LiScAsI (P3m1)

LiScAsI was modelled from LiGaAsI (P3m1; itself made from LiCrS2 by substitution) by replacing Ga by Sc.

Structure relaxed by PBE+D3(BJ) in the program GPAW. Also run on that structure: r2SCAN+rVV10 (VASP). Relaxed separately: the machine-learned potential MACE-MPA-0+D3(BJ).

Computing times, on virtual CPUs of a shared server
Method | k-points | One run
PBE+D3(BJ) (GPAW) | 8×8×4 | 46 s on 2 CPUs
r2SCAN+rVV10 (VASP) | 8×8×4 | not given
MACE-MPA-0+D3(BJ) | n/a | under 1 s on 1 CPU
One run is the wall time to compute the 4-atom cell from scratch, at fixed geometry with those k-points, plus any analysis of its bands, orbitals and charges, which differs between methods.

Spin-orbit coupling is left out of the properties listed below, though the crystal holds I. The formation energy's elemental references include the I2 molecule.

data_LiScAsI
_symmetry_space_group_name_H-M 'P3m1'
_symmetry_Int_Tables_number 156
_cell_length_a 3.927
_cell_length_b 3.927
_cell_length_c 6.847
_cell_angle_alpha 90
_cell_angle_beta 90
_cell_angle_gamma 120
loop_
_atom_site_label
_atom_site_fract_x
_atom_site_fract_y
_atom_site_fract_z
Li1 0 0 0.5364
Sc1 0 0 0.952
As1 0.6667 0.3333 0.7557
I1 0.3333 0.6667 0.2559

At 0 K, PBE+D3(BJ) finds no imaginary vibration at the zone centre.

Band gap (eV): PBE+D3(BJ) gives 1.30, r2SCAN+rVV10 gives 1.59
Formation energy (eV/atom): PBE+D3(BJ) gives −1.174, MACE-MPA-0+D3(BJ) gives −1.147
Volume per atom (Å³): PBE+D3(BJ) gives 22.87, MACE-MPA-0+D3(BJ) gives 23.02
Bulk modulus (GPa): MACE-MPA-0+D3(BJ) gives 47
Harmonic-mean hole mass (m_e): PBE+D3(BJ) gives 1.03
Highest TO phonon at Γ (cm⁻¹): PBE+D3(BJ) gives 384, MACE-MPA-0+D3(BJ) gives 329

In PBE+D3(BJ) the gap is indirect; the valence edge is mainly Sc d and As p; the conduction edge is mainly Sc d.